Relaxed structures: MoC

Films of MoC with (110) faces were cut to different thicknesses. Each has the bulk's composition, and bare surfaces. The in-plane lattice was held at the bulk's, and all atoms relaxed.

The (110) surface of MoC (F-43m), 4.9 Å film, relaxed in PBEsol (GPAW):
6
Lattice="4.64 0 0 0 3.2809 0 0 0 16.286" pbc="T T F"
C 2.405 1.64 6.29
Mo 3.204 0 6.829
C 0.156 0 8.143
Mo 1.385 1.64 8.143
Mo 3.204 0 9.457
C 2.405 1.64 9.996

The (110) surface of MoC (F-43m), 14.8 Å film, relaxed in PBEsol (GPAW):
18
Lattice="4.64 0 0 0 3.2809 0 0 0 26.1442" pbc="T T F"
C 2.244 1.64 6.323
Mo 3.082 0 6.851
C 0.047 0 8.021
Mo 1.293 1.64 8.2
Mo 3.41 0 9.687
C 2.304 1.64 9.946
C 0.082 0 11.214
Mo 1.165 1.64 11.613
Mo 3.821 0 13.072
C 2.564 1.64 13.072
Mo 1.165 1.64 14.531
C 0.082 0 14.93
C 2.304 1.64 16.198
Mo 3.41 0 16.457
Mo 1.293 1.64 17.944
C 0.047 0 18.123
Mo 3.082 0 19.294
C 2.244 1.64 19.821
